RePt3O6 (Cmmm)

RePt3O6 was modelled from MnPt3O6 (Cmmm) by replacing Mn by Re.

How was it computed?
Our DFT code relaxed the cell in r2SCAN, with our DFT code's soft PAW datasets, plane waves to 500 eV, Gaussian smearing of 0.1 eV. A copy was also relaxed with the hybrid HSE06 (our DFT code), PBEsol (our DFT code) and the machine-learned potential MACE-MPA-0.

Computing times, on virtual CPUs of a shared AMD EPYC server
Method | k-points | One run
r2SCAN (our DFT code) | 5×5×9 | 37 s on 1 CPU
r2SCAN (VASP) | 5×5×9 | not given
PBEsol (our DFT code) | 5×5×9 | 30 s on 1 CPU
r2SCAN+rVV10 (our DFT code) | 5×5×9 | 40 s on 2 CPUs
HSE06 (our DFT code) | 5×5×9 | 48 s on 6 CPUs
MACE-MPA-0 | n/a | under 1 s on 1 CPU
One run is the wall time to compute the 10-atom cell from scratch, at fixed geometry with those k-points, plus any analysis of its bands, orbitals and charges, which differs between methods.

A machine-learned potential finds that this structure, once disturbed, distorts and gains at least 127 meV per atom. HSE06 tends to make a metal's bands too wide and its moments too large, so a GGA is often nearer to measurement. The density of states is a broadened average over interpolated bands, and can be 20% or more from the value at the Fermi level itself.

Where are the atoms?
The crystal is orthorhombic (Cmmm). Its primitive cell in fractional coordinates:
a, b, c = 5.954, 5.954, 3.445 Å; α, β, γ = 90°, 90°, 111.36°
O 0.8684 0.1316 0.5
O 0.1316 0.8684 0.5
O 0.8572 0.6064 0
O 0.1428 0.3936 0
O 0.6064 0.8572 0
O 0.3936 0.1428 0
Re 0 0 0
Pt 0.5 0.5 0
Pt 0 0.5 0.5
Pt 0.5 0 0.5

What does the calculation predict?
Formation energy (eV/atom): r2SCAN gives −0.555, HSE06 gives −0.406, PBEsol gives −0.493
Volume per atom (Å³): r2SCAN gives 11.37, HSE06 gives 11.18, PBEsol gives 11.24, MACE-MPA-0 gives 11.93
Density of states at E_F (states/eV per atom): r2SCAN gives 0.39, HSE06 gives 0.23, PBEsol gives 0.57
Highest phonon at Γ (cm⁻¹): HSE06 gives 724, PBEsol gives 649, MACE-MPA-0 gives 535

It has no band gap in r2SCAN, and the states at the Fermi level are mainly Pt d and Re d. It has none in HSE06 either.

What is known of its stability?
At 0 K, PBEsol finds it unstable against strain, though local-orbital PBEsol in the program CP2K finds no imaginary vibration at the zone centre.